Relaxed structures: Ca5Ge3

In Ca5Ge3, one Ge atom in 12 (8-fold site) was replaced by Si, Sb or Pb. All runs used one cell of 32 atoms, in which the atoms and the lattice relaxed.

Ca5Ge3 (I4/mcm), relaxed in HSE06:
{"group": "I4/mcm", "cell": {"a": 7.713, "c": 14.908}, "sites": [["Ca", "4c", 0, 0, 0], ["Ca", "16l", 0.1792, 0.3208, 0.139], ["Ge", "4a", 0, 0, 0.25], ["Ge", "8h", 0.1176, 0.3824, 0.5]]}

Ca5Ge3 (I4/mcm), relaxed in HSEsol:
{"group": "I4/mcm", "cell": {"a": 7.643, "c": 14.736}, "sites": [["Ca", "4c", 0, 0, 0], ["Ca", "16l", 0.1791, 0.3209, 0.1392], ["Ge", "4a", 0, 0, 0.25], ["Ge", "8h", 0.1175, 0.3825, 0.5]]}

Si substituting for Ge (8-fold site) in Ca5Ge3 (I4/mcm), 1 in 12, relaxed in r2SCAN:
{"group": "C222", "cell": {"a": 10.874, "b": 14.795, "c": 10.874}, "sites": [["Ca", "4g", 0, 0.2495, 0], ["Ca", "4h", 0, 0.2495, 0.5], ["Ca", "8l", 0.0705, 0.389, 0.25], ["Ca", "8l", 0.0706, 0.1106, 0.2496], ["Ca", "8l", 0.2497, 0.3891, 0.5705], ["Ca", "8l", 0.2499, 0.1107, 0.9294], ["Ge", "2b", 0, 0.5, 0], ["Ge", "2c", 0, 0.5, 0.5], ["Ge", "2d", 0, 0, 0.5], ["Ge", "4k", 0.25, 0.25, 0.1326], ["Ge", "4k", 0.25, 0.25, 0.3673], ["Ge", "8l", 0.1326, 0.2498, 0.75], ["Si", "2a", 0, 0, 0]]}

Si substituting for Ge (8-fold site) in Ca5Ge3 (I4/mcm), 1 in 12, relaxed in PBEsol:
{"group": "C222", "cell": {"a": 10.768, "b": 14.637, "c": 10.768}, "sites": [["Ca", "4g", 0, 0.2497, 0], ["Ca", "4h", 0, 0.2492, 0.5], ["Ca", "8l", 0.072, 0.3906, 0.2501], ["Ca", "8l", 0.0721, 0.1089, 0.2493], ["Ca", "8l", 0.2495, 0.109, 0.9279], ["Ca", "8l", 0.2496, 0.3907, 0.5721], ["Ge", "2b", 0, 0.5, 0], ["Ge", "2c", 0, 0.5, 0.5], ["Ge", "2d", 0, 0, 0.5], ["Ge", "4k", 0.25, 0.25, 0.1318], ["Ge", "4k", 0.25, 0.25, 0.368], ["Ge", "8l", 0.1319, 0.2498, 0.75], ["Si", "2a", 0, 0, 0]]}

Si substituting for Ge (8-fold site) in Ca5Ge3 (I4/mcm), 1 in 12, relaxed in HSE06:
{"group": "C222", "cell": {"a": 10.904, "b": 14.891, "c": 10.904}, "sites": [["Ca", "4g", 0, 0.2502, 0], ["Ca", "4h", 0, 0.2491, 0.5], ["Ca", "8l", 0.0707, 0.3889, 0.2502], ["Ca", "8l", 0.0708, 0.1107, 0.2491], ["Ca", "8l", 0.2492, 0.1107, 0.9292], ["Ca", "8l", 0.2496, 0.389, 0.5707], ["Ge", "2b", 0, 0.5, 0], ["Ge", "2c", 0, 0.5, 0.5], ["Ge", "2d", 0, 0, 0.5], ["Ge", "4k", 0.25, 0.25, 0.1323], ["Ge", "4k", 0.25, 0.25, 0.3674], ["Ge", "8l", 0.1324, 0.2498, 0.75], ["Si", "2a", 0, 0, 0]]}

Si substituting for Ge (8-fold site) in Ca5Ge3 (I4/mcm), 1 in 12, relaxed in HSEsol:
{"group": "C222", "cell": {"a": 10.807, "b": 14.72, "c": 10.806}, "sites": [["Ca", "4g", 0, 0.2497, 0], ["Ca", "4h", 0, 0.2494, 0.5], ["Ca", "8l", 0.0708, 0.3891, 0.25], ["Ca", "8l", 0.0709, 0.1105, 0.2494], ["Ca", "8l", 0.2497, 0.1106, 0.9291], ["Ca", "8l", 0.2498, 0.3891, 0.5708], ["Ge", "2b", 0, 0.5, 0], ["Ge", "2c", 0, 0.5, 0.5], ["Ge", "2d", 0, 0, 0.5], ["Ge", "4k", 0.25, 0.25, 0.1325], ["Ge", "4k", 0.25, 0.25, 0.3673], ["Ge", "8l", 0.1325, 0.2498, 0.75], ["Si", "2a", 0, 0, 0]]}

Sb substituting for Ge (8-fold site) in Ca5Ge3 (I4/mcm), 1 in 12, relaxed in r2SCAN:
{"group": "C222", "cell": {"a": 10.911, "b": 14.823, "c": 10.911}, "sites": [["Ca", "4g", 0, 0.2451, 0], ["Ca", "4h", 0, 0.2556, 0.5], ["Ca", "8l", 0.072, 0.3898, 0.249], ["Ca", "8l", 0.0734, 0.1118, 0.2591], ["Ca", "8l", 0.2413, 0.3878, 0.9269], ["Ca", "8l", 0.2485, 0.1099, 0.5722], ["Ge", "2b", 0, 0.5, 0], ["Ge", "2c", 0, 0.5, 0.5], ["Ge", "2d", 0, 0, 0.5], ["Ge", "4k", 0.25, 0.25, 0.1326], ["Ge", "4k", 0.25, 0.25, 0.3687], ["Ge", "8l", 0.132, 0.2482, 0.7502], ["Sb", "2a", 0, 0, 0]]}

Sb substituting for Ge (8-fold site) in Ca5Ge3 (I4/mcm), 1 in 12, relaxed in PBEsol:
{"group": "C222", "cell": {"a": 10.816, "b": 14.638, "c": 10.817}, "sites": [["Ca", "4g", 0, 0.2455, 0], ["Ca", "4h", 0, 0.2547, 0.5], ["Ca", "8l", 0.0729, 0.3906, 0.2492], ["Ca", "8l", 0.0743, 0.1105, 0.2586], ["Ca", "8l", 0.2417, 0.3889, 0.9261], ["Ca", "8l", 0.2489, 0.109, 0.5732], ["Ge", "2b", 0, 0.5, 0], ["Ge", "2c", 0, 0.5, 0.5], ["Ge", "2d", 0, 0, 0.5], ["Ge", "4k", 0.25, 0.25, 0.1319], ["Ge", "4k", 0.25, 0.25, 0.3694], ["Ge", "8l", 0.1313, 0.2481, 0.7502], ["Sb", "2a", 0, 0, 0]]}

Sb substituting for Ge (8-fold site) in Ca5Ge3 (I4/mcm), 1 in 12, relaxed in HSE06:
{"group": "C222", "cell": {"a": 10.944, "b": 14.906, "c": 10.944}, "sites": [["Ca", "4g", 0, 0.2455, 0], ["Ca", "4h", 0, 0.2549, 0.5], ["Ca", "8l", 0.0721, 0.3897, 0.2492], ["Ca", "8l", 0.0735, 0.1118, 0.2589], ["Ca", "8l", 0.2415, 0.3877, 0.9269], ["Ca", "8l", 0.2487, 0.11, 0.5723], ["Ge", "2b", 0, 0.5, 0], ["Ge", "2c", 0, 0.5, 0.5], ["Ge", "2d", 0, 0, 0.5], ["Ge", "4k", 0.25, 0.25, 0.1325], ["Ge", "4k", 0.25, 0.25, 0.3688], ["Ge", "8l", 0.132, 0.2481, 0.7503], ["Sb", "2a", 0, 0, 0]]}

Sb substituting for Ge (8-fold site) in Ca5Ge3 (I4/mcm), 1 in 12, relaxed in HSEsol:
{"group": "C222", "cell": {"a": 10.841, "b": 14.739, "c": 10.841}, "sites": [["Ca", "4g", 0, 0.2456, 0], ["Ca", "4h", 0, 0.255, 0.5], ["Ca", "8l", 0.0722, 0.3899, 0.2492], ["Ca", "8l", 0.0735, 0.1116, 0.2588], ["Ca", "8l", 0.2416, 0.3879, 0.9269], ["Ca", "8l", 0.2487, 0.1098, 0.5724], ["Ge", "2b", 0, 0.5, 0], ["Ge", "2c", 0, 0.5, 0.5], ["Ge", "2d", 0, 0, 0.5], ["Ge", "4k", 0.25, 0.25, 0.1327], ["Ge", "4k", 0.25, 0.25, 0.3687], ["Ge", "8l", 0.1321, 0.2481, 0.7503], ["Sb", "2a", 0, 0, 0]]}

Pb substituting for Ge (8-fold site) in Ca5Ge3 (I4/mcm), 1 in 12, relaxed in r2SCAN:
{"group": "C222", "cell": {"a": 10.918, "b": 14.922, "c": 10.917}, "sites": [["Ca", "4g", 0, 0.2427, 0], ["Ca", "4h", 0, 0.2573, 0.5], ["Ca", "8l", 0.0711, 0.389, 0.2473], ["Ca", "8l", 0.0711, 0.1129, 0.2584], ["Ca", "8l", 0.2416, 0.387, 0.9292], ["Ca", "8l", 0.2474, 0.1109, 0.5715], ["Ge", "2b", 0, 0.5, 0], ["Ge", "2c", 0, 0.5, 0.5], ["Ge", "2d", 0, 0, 0.5], ["Ge", "4k", 0.25, 0.25, 0.1337], ["Ge", "4k", 0.25, 0.25, 0.3687], ["Ge", "8l", 0.1325, 0.2505, 0.7494], ["Pb", "2a", 0, 0, 0]]}

Pb substituting for Ge (8-fold site) in Ca5Ge3 (I4/mcm), 1 in 12, relaxed in PBEsol:
{"group": "C222", "cell": {"a": 10.818, "b": 14.76, "c": 10.818}, "sites": [["Ca", "4g", 0, 0.2434, 0], ["Ca", "4h", 0, 0.2568, 0.5], ["Ca", "8l", 0.0724, 0.1117, 0.2585], ["Ca", "8l", 0.0725, 0.3904, 0.2476], ["Ca", "8l", 0.2415, 0.3882, 0.9279], ["Ca", "8l", 0.2476, 0.1095, 0.573], ["Ge", "2b", 0, 0.5, 0], ["Ge", "2c", 0, 0.5, 0.5], ["Ge", "2d", 0, 0, 0.5], ["Ge", "4k", 0.25, 0.25, 0.1331], ["Ge", "4k", 0.25, 0.25, 0.3695], ["Ge", "8l", 0.1318, 0.2504, 0.7495], ["Pb", "2a", 0, 0, 0]]}

Pb substituting for Ge (8-fold site) in Ca5Ge3 (I4/mcm), 1 in 12, relaxed in HSE06:
{"group": "C222", "cell": {"a": 10.95, "b": 15.019, "c": 10.949}, "sites": [["Ca", "4g", 0, 0.2431, 0], ["Ca", "4h", 0, 0.2565, 0.5], ["Ca", "8l", 0.0712, 0.3888, 0.2474], ["Ca", "8l", 0.0715, 0.113, 0.2581], ["Ca", "8l", 0.2417, 0.3869, 0.929], ["Ca", "8l", 0.2477, 0.111, 0.5717], ["Ge", "2b", 0, 0.5, 0], ["Ge", "2c", 0, 0.5, 0.5], ["Ge", "2d", 0, 0, 0.5], ["Ge", "4k", 0.25, 0.25, 0.1335], ["Ge", "4k", 0.25, 0.25, 0.3688], ["Ge", "8l", 0.1323, 0.2505, 0.7495], ["Pb", "2a", 0, 0, 0]]}

Pb substituting for Ge (8-fold site) in Ca5Ge3 (I4/mcm), 1 in 12, relaxed in HSEsol:
{"group": "C222", "cell": {"a": 10.847, "b": 14.848, "c": 10.847}, "sites": [["Ca", "4g", 0, 0.2433, 0], ["Ca", "4h", 0, 0.2565, 0.5], ["Ca", "8l", 0.0713, 0.389, 0.2475], ["Ca", "8l", 0.0715, 0.1128, 0.258], ["Ca", "8l", 0.2419, 0.3871, 0.929], ["Ca", "8l", 0.2477, 0.1108, 0.5718], ["Ge", "2b", 0, 0.5, 0], ["Ge", "2c", 0, 0.5, 0.5], ["Ge", "2d", 0, 0, 0.5], ["Ge", "4k", 0.25, 0.25, 0.1337], ["Ge", "4k", 0.25, 0.25, 0.3687], ["Ge", "8l", 0.1324, 0.2505, 0.7495], ["Pb", "2a", 0, 0, 0]]}
